Relaxed structures: In3Ga3P2As4

In In3Ga3P2As4, one P atom in 4 was replaced by C, N or Si. All runs used one cell of 24 atoms, in which the atoms and the lattice relaxed.

In3Ga3P2As4 (P2), relaxed in PBE (Quantum ESPRESSO):
{"group": "P2", "cell": {"a": 5.872, "b": 5.928, "c": 9.278, "beta": 108.44}, "sites": [["As", "2e", 0.1637, 0.27, 0.8292], ["As", "2e", 0.3345, 0.7301, 0.1708], ["Ga", "1c", 0.5, 0.5, 0], ["Ga", "2e", 0.1715, 0.5, 0.3429], ["In", "1a", 0, 0, 0], ["In", "2e", 0.3298, 0, 0.6597], ["P", "1b", 0, 0.7304, 0.5], ["P", "1d", 0.5, 0.2695, 0.5]]}

C substituting for P in In3Ga3P2As4 (P2), 1 in 4, relaxed in PBE (Quantum ESPRESSO):
24
Lattice="5.7515 -0.0352 5.8658 -5.7515 0.0352 5.8658 2.9286 -8.7355 0" pbc="T T T"
In 2.918 -8.695 0.032
P 1.464 -4.414 1.591
Ga 0.037 -2.996 2.905
Ga 3.108 -5.544 3.108
As 1.559 -7.236 4.266
P -1.411 -4.35 4.295
C 4.34 -4.385 4.278
As 1.473 -1.535 4.309
In 5.628 -5.604 5.667
In 3.052 -3.166 5.667
In 0.07 -5.766 5.857
In -2.893 -2.935 5.857
In 0.01 -0.04 5.897
As 4.385 -7.197 7.411
As 4.295 -1.574 7.411
As -1.405 -7.168 7.517
P 1.465 -4.322 7.457
As -1.418 -1.532 7.517
Ga 2.892 -5.739 8.771
Ga -2.876 0.018 8.792
Ga 2.876 -0.018 8.759
Ga -0.18 -3.191 8.974
As 1.369 -1.5 10.131
As 1.456 -7.201 10.175

N substituting for P in In3Ga3P2As4 (P2), 1 in 4, relaxed in PBE (Quantum ESPRESSO):
24
Lattice="5.8003 -0.0107 5.8558 -5.8003 0.0107 5.8558 2.9162 -8.6525 0" pbc="T T T"
In 2.891 -8.57 0.056
P 1.467 -4.353 1.585
Ga 0.02 -2.982 2.907
Ga 2.9 -0.005 2.932
Ga 3.11 -5.51 3.096
As 1.564 -7.192 4.267
P -1.442 -4.321 4.282
N 4.358 -4.332 4.256
As 1.486 -1.533 4.278
In 5.672 -5.558 5.688
In 3.044 -3.105 5.688
In 0.052 -5.728 5.837
In -2.936 -2.914 5.837
In 0.025 -0.083 5.912
As 4.366 -7.117 7.386
P 1.449 -4.299 7.441
As 4.351 -1.546 7.386
As -1.421 -7.099 7.504
As -1.463 -1.542 7.504
Ga 2.9 -0.005 8.726
Ga 2.896 -5.67 8.763
Ga -0.194 -3.142 8.951
As 1.43 -7.119 10.134
As 1.352 -1.461 10.123

Si substituting for P in In3Ga3P2As4 (P2), 1 in 4, relaxed in PBE (Quantum ESPRESSO):
24
Lattice="5.8697 0.0118 5.9387 -5.8697 -0.0118 5.9387 2.9171 -8.8226 0" pbc="T T T"
P 1.45 -4.422 1.597
Ga 2.915 -5.796 2.976
Ga -0.002 -3.028 2.973
Ga -2.935 -0.006 2.993
As 1.443 -7.309 4.324
P -1.476 -4.417 4.341
Si 4.393 -4.405 4.311
As 1.464 -1.5 4.341
In 2.915 -8.796 5.929
In 5.838 -5.791 5.949
In 2.948 -3.02 5.949
In -0.01 -5.817 5.954
In -2.942 -3.017 5.954
As -1.504 -7.334 7.522
P 1.468 -4.4 7.536
As -1.448 -1.501 7.522
As 4.39 -7.321 7.551
As 4.397 -1.49 7.551
Ga 2.919 -5.795 8.911
Ga 0.002 -3.027 8.915
Ga -2.935 -0.006 8.894
As 1.453 -7.323 10.28
As 1.474 -1.514 10.263
In 0.002 -0.026 11.868
